Relaxed structures: NaCeSe2

In NaCeSe2, every Se atom was replaced by S or Te. Each began in the structure of NaCeSe2, and the atoms and the lattice relaxed within its symmetry.

NaCeSe2 (R-3m), spin-polarized, relaxed in LDA (GPAW):
{"group": "R-3m", "cell": {"a": 4.184, "c": 20.124}, "sites": [["Ce", "3b", 0, 0, 0.5], ["Na", "3a", 0, 0, 0], ["Se", "6c", 0, 0, 0.2466]]}

NaCeSe2 (R-3m), spin-polarized, relaxed in HSE06 (VASP):
{"group": "R-3m", "cell": {"a": 4.316, "c": 20.801}, "sites": [["Ce", "3b", 0, 0, 0.5], ["Na", "3a", 0, 0, 0], ["Se", "6c", 0, 0, 0.2454]]}

NaCeS2 (R-3m), spin-polarized, relaxed in PBEsol (our DFT code):
{"group": "R-3m", "cell": {"a": 4.078, "c": 19.711}, "sites": [["Ce", "3b", 0, 0, 0.5], ["Na", "3a", 0, 0, 0], ["S", "6c", 0, 0, 0.2444]]}

NaCeS2 (R-3m), spin-polarized, relaxed in LDA (GPAW):
{"group": "R-3m", "cell": {"a": 4.034, "c": 19.269}, "sites": [["Ce", "3b", 0, 0, 0.5], ["Na", "3a", 0, 0, 0], ["S", "6c", 0, 0, 0.2456]]}

NaCeS2 (R-3m), spin-polarized, relaxed in r2SCAN (our DFT code):
{"group": "R-3m", "cell": {"a": 4.17, "c": 19.845}, "sites": [["Ce", "3b", 0, 0, 0.5], ["Na", "3a", 0, 0, 0], ["S", "6c", 0, 0, 0.245]]}

NaCeS2 (R-3m), spin-polarized, relaxed in HSE06 (VASP):
{"group": "R-3m", "cell": {"a": 4.166, "c": 19.895}, "sites": [["Ce", "3b", 0, 0, 0.5], ["Na", "3a", 0, 0, 0], ["S", "6c", 0, 0, 0.2444]]}

NaCeS2 (R-3m), spin-polarized, relaxed in SCAN0 (VASP):
{"group": "R-3m", "cell": {"a": 4.149, "c": 19.772}, "sites": [["Ce", "3b", 0, 0, 0.5], ["Na", "3a", 0, 0, 0], ["S", "6c", 0, 0, 0.2453]]}

NaCeS2 (R-3m), held on the lattice of NaCeSe2, spin-polarized, relaxed in PBEsol (our DFT code):
{"group": "R-3m", "cell": {"a": 4.235, "c": 20.582}, "sites": [["Ce", "3b", 0, 0, 0.5], ["Na", "3a", 0, 0, 0], ["S", "6c", 0, 0, 0.2397]]}

NaCeS2 (R-3m), held on the lattice of NaCeSe2, spin-polarized, relaxed in LDA (GPAW):
{"group": "R-3m", "cell": {"a": 4.184, "c": 20.124}, "sites": [["Ce", "3b", 0, 0, 0.5], ["Na", "3a", 0, 0, 0], ["S", "6c", 0, 0, 0.2407]]}

NaCeS2 (R-3m), held on the lattice of NaCeSe2, spin-polarized, relaxed in r2SCAN (our DFT code):
{"group": "R-3m", "cell": {"a": 4.322, "c": 20.731}, "sites": [["Ce", "3b", 0, 0, 0.5], ["Na", "3a", 0, 0, 0], ["S", "6c", 0, 0, 0.24]]}
